Relaxed structures: VRu

Superlattices of VRu and VFe were built with (110) interfaces. Each has n planes of Ru and then n of Fe, and n was varied. Each stands free: its atoms and lattice relaxed, so the two kinds of layer share one in-plane lattice. The two pure crystals are given unstrained, in the same structure.

V2FeRu (P4/mmm), 1 + 1 superlattice, spin-polarized, relaxed in PBEsol (VASP):
{"group": "P4/mmm", "cell": {"a": 4.117, "c": 2.934}, "sites": [["Fe", "1d", 0.5, 0.5, 0.5], ["Ru", "1b", 0, 0, 0.5], ["V", "2f", 0, 0.5, 0]]}

V2FeRu (P4/mmm), 1 + 1 superlattice, spin-polarized, relaxed in LDA (SIESTA):
{"group": "P4/mmm", "cell": {"a": 4.072, "c": 2.927}, "sites": [["Fe", "1d", 0.5, 0.5, 0.5], ["Ru", "1b", 0, 0, 0.5], ["V", "2f", 0, 0.5, 0]]}

V2FeRu (Pmma), 4 + 4 superlattice, spin-polarized, unstable to distortion according to a learned potential, relaxed in PBEsol (VASP):
{"group": "Pmma", "cell": {"a": 4.129, "b": 2.911, "c": 16.424}, "sites": [["Fe", "2f", 0.25, 0.5, 0.4407], ["Fe", "2f", 0.25, 0.5, 0.681], ["Ru", "2f", 0.25, 0.5, 0.195], ["Ru", "2f", 0.25, 0.5, 0.9287], ["V", "2e", 0.25, 0, 0.061], ["V", "2e", 0.25, 0, 0.3246], ["V", "2e", 0.25, 0, 0.5596], ["V", "2e", 0.25, 0, 0.7993]]}

VFe (Pm-3m), spin-polarized, relaxed in PBEsol (VASP):
{"group": "Pm-3m", "cell": {"a": 2.838}, "sites": [["Fe", "1b", 0.5, 0.5, 0.5], ["V", "1a", 0, 0, 0]]}
